Relaxed structures: Hf3Ge3N8

In Hf3Ge3N8, one Ge atom in 6 (site 1 of 2) was replaced by Al, Si or Ga. All runs used one cell of 28 atoms, in which the atoms and the lattice relaxed.

Hf3Ge3N8 (C2), relaxed in r2SCAN:
{"group": "C2", "cell": {"a": 9.595, "b": 7.525, "c": 6.714, "beta": 133.76}, "sites": [["Ge", "2a", 0, 0.4098, 0], ["Ge", "4c", 0.236, 0.7464, 0.102], ["Hf", "2b", 0, 0.5574, 0.5], ["Hf", "4c", 0.0643, 0.0014, 0.3118], ["N", "4c", 0.0207, 0.7396, 0.7366], ["N", "4c", 0.0218, 0.2783, 0.7827], ["N", "4c", 0.21, 0.9669, 0.1988], ["N", "4c", 0.2459, 0.5337, 0.2527]]}

Hf3Ge3N8 (C2), relaxed in PBEsol:
{"group": "C2", "cell": {"a": 9.523, "b": 7.533, "c": 6.671, "beta": 133.65}, "sites": [["Ge", "2a", 0, 0.411, 0], ["Ge", "4c", 0.2359, 0.7465, 0.1021], ["Hf", "2b", 0, 0.5557, 0.5], ["Hf", "4c", 0.0615, 0.0014, 0.3089], ["N", "4c", 0.0166, 0.7374, 0.7347], ["N", "4c", 0.0187, 0.2799, 0.7774], ["N", "4c", 0.2077, 0.9697, 0.1932], ["N", "4c", 0.2497, 0.0318, 0.7462]]}

Al substituting for Ge (site 1 of 2) in Hf3Ge3N8 (C2), 1 in 6, spin-polarized, relaxed in r2SCAN:
28
Lattice="-4.7474 0 -4.7021 4.9942 0 -4.9493 0 -7.4657 0" pbc="T T T"
N -0.767 -0.242 -8.586
N 1.272 -5.361 -8.395
N 1.481 -1.947 -8.17
Ge -0.317 -1.888 -7.847
Ge 0.661 -5.642 -6.625
N -1.122 -5.675 -6.291
N -0.922 -1.663 -6.107
N 1.401 -7.223 -6.034
N 1.12 -3.978 -5.919
Hf 3.48 -7.431 -5.818
N -3.483 -3.465 -5.787
Hf -1.374 -3.695 -5.654
Al 0.123 -0.683 -4.826
Hf 1.621 -3.695 -3.997
N 3.73 -3.465 -3.865
Hf -3.234 -7.431 -3.834
N -0.873 -3.978 -3.733
N -1.154 -7.223 -3.618
N 1.169 -1.663 -3.544
N 1.369 -5.675 -3.361
Ge -0.415 -5.642 -3.027
Hf 2.497 -7.108 -2.475
Hf -2.374 -3.371 -2.351
Ge 0.563 -1.888 -1.805
N -1.235 -1.947 -1.482
N -1.025 -5.361 -1.256
N 1.014 -0.242 -1.065
Ge 0 -4.406 0

Al substituting for Ge (site 1 of 2) in Hf3Ge3N8 (C2), 1 in 6, spin-polarized, relaxed in PBEsol:
28
Lattice="-4.7193 0 -4.6621 4.976 0 -4.9186 0 -7.4746 0" pbc="T T T"
N -0.727 -0.222 -8.518
N 1.3 -5.358 -8.338
N 1.492 -1.965 -8.141
Ge -0.303 -1.892 -7.792
Ge 0.666 -5.647 -6.577
N -1.122 -5.698 -6.217
N -0.936 -1.65 -6.058
N 1.407 -7.245 -6.024
N 1.093 -3.961 -5.88
Hf 3.487 -7.444 -5.795
N -3.451 -3.487 -5.776
Hf -1.344 -3.695 -5.625
Al 0.128 -0.669 -4.79
Hf 1.601 -3.695 -3.956
Hf -3.23 -7.444 -3.785
N 3.708 -3.487 -3.804
N -0.837 -3.961 -3.701
N -1.15 -7.245 -3.557
N 1.193 -1.65 -3.523
N 1.378 -5.698 -3.364
Ge -0.409 -5.647 -3.004
Hf 2.488 -7.136 -2.459
Hf -2.36 -3.381 -2.331
Ge 0.56 -1.892 -1.789
N -1.236 -1.965 -1.44
N -1.043 -5.358 -1.243
N 0.984 -0.222 -1.063
Ge 0 -4.404 0

Si substituting for Ge (site 1 of 2) in Hf3Ge3N8 (C2), 1 in 6, relaxed in r2SCAN:
28
Lattice="-4.7758 0 -4.7237 4.9041 0 -4.851 0 -7.4896 0" pbc="T T T"
N -0.845 -0.253 -8.48
N 1.171 -5.429 -8.337
N 1.408 -1.942 -8.139
Ge -0.357 -1.886 -7.757
Ge 0.576 -5.676 -6.546
N -1.205 -5.663 -6.247
N -0.885 -1.633 -5.955
N 1.048 -4.015 -5.855
N -3.545 -3.476 -5.909
N 1.241 -7.264 -5.829
Hf 3.355 -7.486 -5.656
Hf -1.431 -3.709 -5.644
Si 0.064 -0.691 -4.787
Hf -3.227 -7.486 -3.918
Hf 1.56 -3.709 -3.93
N -1.113 -7.264 -3.746
N -0.919 -4.015 -3.72
N 3.674 -3.476 -3.665
N 1.014 -1.633 -3.619
N 1.333 -5.663 -3.328
Ge -0.448 -5.676 -3.028
Hf 2.452 -7.034 -2.425
Hf -2.388 -3.331 -2.362
Ge 0.485 -1.886 -1.818
N -1.279 -1.942 -1.435
N -1.042 -5.429 -1.238
N 0.973 -0.253 -1.094
Ge 0 -4.425 0

Ga substituting for Ge (site 1 of 2) in Hf3Ge3N8 (C2), 1 in 6, spin-polarized, relaxed in r2SCAN:
28
Lattice="-4.7486 0 -4.7126 4.9962 0 -4.9608 0 -7.484 0" pbc="T T T"
N -0.772 -0.24 -8.618
N 1.269 -5.362 -8.416
N 1.478 -1.954 -8.184
Ge -0.33 -1.894 -7.884
Ge 0.655 -5.646 -6.646
N -1.122 -5.692 -6.3
N -0.961 -1.688 -6.153
N 1.424 -7.234 -6.115
Hf 3.499 -7.439 -5.853
N 1.117 -3.984 -5.936
N -3.482 -3.468 -5.775
Hf -1.377 -3.72 -5.662
Ga 0.124 -0.696 -4.837
Hf 1.625 -3.72 -4.012
N 3.729 -3.468 -3.898
Hf -3.252 -7.439 -3.821
N -0.869 -3.984 -3.738
N -1.176 -7.234 -3.558
N 1.209 -1.688 -3.521
N 1.37 -5.692 -3.373
Ge -0.407 -5.646 -3.027
Hf 2.498 -7.123 -2.48
Hf -2.374 -3.382 -2.356
Ge 0.578 -1.894 -1.789
N -1.23 -1.954 -1.49
N -1.021 -5.362 -1.258
N 1.019 -0.24 -1.056
Ge 0 -4.415 0

Ga substituting for Ge (site 1 of 2) in Hf3Ge3N8 (C2), 1 in 6, spin-polarized, relaxed in PBEsol:
28
Lattice="-4.7226 0 -4.6748 4.9776 0 -4.9299 0 -7.4938 0" pbc="T T T"
N -0.736 -0.223 -8.55
N 1.295 -5.365 -8.359
N 1.486 -1.967 -8.153
Ge -0.317 -1.9 -7.832
Ge 0.66 -5.652 -6.598
N -1.124 -5.711 -6.237
N 1.425 -7.254 -6.088
N -0.976 -1.674 -6.105
N 1.09 -3.966 -5.898
Hf 3.503 -7.457 -5.826
N -3.452 -3.494 -5.768
Hf -1.349 -3.718 -5.633
Ga 0.128 -0.689 -4.802
Hf 1.604 -3.718 -3.971
Hf -3.248 -7.457 -3.779
N 3.707 -3.494 -3.836
N -0.835 -3.966 -3.707
N -1.17 -7.254 -3.517
N 1.231 -1.674 -3.5
N 1.379 -5.711 -3.368
Ge -0.405 -5.652 -3.006
Hf 2.489 -7.154 -2.465
Hf -2.361 -3.384 -2.337
Ge 0.572 -1.9 -1.772
N -1.231 -1.967 -1.452
N -1.04 -5.365 -1.246
N 0.991 -0.223 -1.055
Ge 0 -4.418 0
